Tetragonal CoPt2Sn from first principles

CoPt2Sn was derived from RhNi2Sn (P4/mmm) by replacing Ni by Pt, then replacing Rh by Co.

The geometry is from r2SCAN (our DFT code, 500 eV cutoff) under symmetry constraints. Values from the hybrid HSE06 (our DFT code) and PBEsol (our DFT code) follow a separate relaxation.

Computing times, on virtual CPUs of a shared Intel Xeon server
Method | k-points | One run
r2SCAN (our DFT code) | 9×9×9 | 1.8 min on 2 CPUs
PBEsol (our DFT code) | 9×9×9 | 2.4 min on 1 CPU
MVS (VASP) | 9×9×9 | not given
r2SCAN+rVV10 (our DFT code) | 9×9×9 | 92 s on 1 CPU
HSE06 (our DFT code) | 7×7×7 | 1.9 min on 4 CPUs
PBEsol+DMFT (w2dynamics) | 14×14×14 | not given
One run is the wall time to compute the 4-atom cell from scratch, at fixed geometry with those k-points, plus any analysis of its bands, orbitals and charges, which differs between methods. DMFT's k-points and times are for primitive cells, which can have fewer atoms, and one run covers its bands and all the iterations of its loop.

r2SCAN tends to overstate a metal's moments. HSE06 tends to make a metal's bands too wide and its moments too large, so a GGA is often nearer to measurement. Bulk CoPt2Sn was computed with parallel spins. At its relaxed geometry under PBEsol, one antiparallel start ends about 50 meV per magnetic atom lower, so the moment, gap and stability given are not the ground state's. That test may not hold for r2SCAN, which finds much larger moments. A review of the runs doubts the spin moment per atom and formation energy from HSE06 (our DFT code), as the run may have ended in a false, metastable or unconverged electronic or spin state.

The crystal is tetragonal (P4/mmm). Its primitive cell in JSON:
{"lattice_angstrom": [[2.7935, 0.0, 2.7935], [2.7935, 0.0, -2.7935], [0.0, 3.9616, 0.0]], "species": ["Pt", "Pt", "Co", "Sn"], "fractional": [[0.0, 0.5, 0.5], [0.5, 0.0, 0.5], [0.0, 0.0, 0.0], [0.5, 0.5, 0.0]]}

At 0 K, r2SCAN finds no imaginary vibration at the zone centre, though HSE06 finds it unstable in this magnetic order.

Method | Formation energy (eV/atom) | Spin moment per atom (μB) | Volume per atom (Å³) | Bulk modulus (GPa)
r2SCAN | −0.250 | 0.48 | 15.46 | n/a
HSE06 | −0.499 | 0.46 | 15.56 | n/a
PBEsol | −0.250 | 0.26 | 14.92 | 217

It has no band gap in r2SCAN, and the states at the Fermi level are mainly Co d and Pt d. It has none in HSE06 either. Dynamical mean-field theory (PBEsol+DMFT in w2dynamics; U = 7.3 eV and J = 0.88 eV on Co d) describes the paramagnet at 600 K. Such results depend on U and J. The paramagnet is a metal whose quasiparticles are damped, so its mass enhancement is rough. It has a mass enhancement of 3.5 and unscreened d moments of up to 1.3 μB.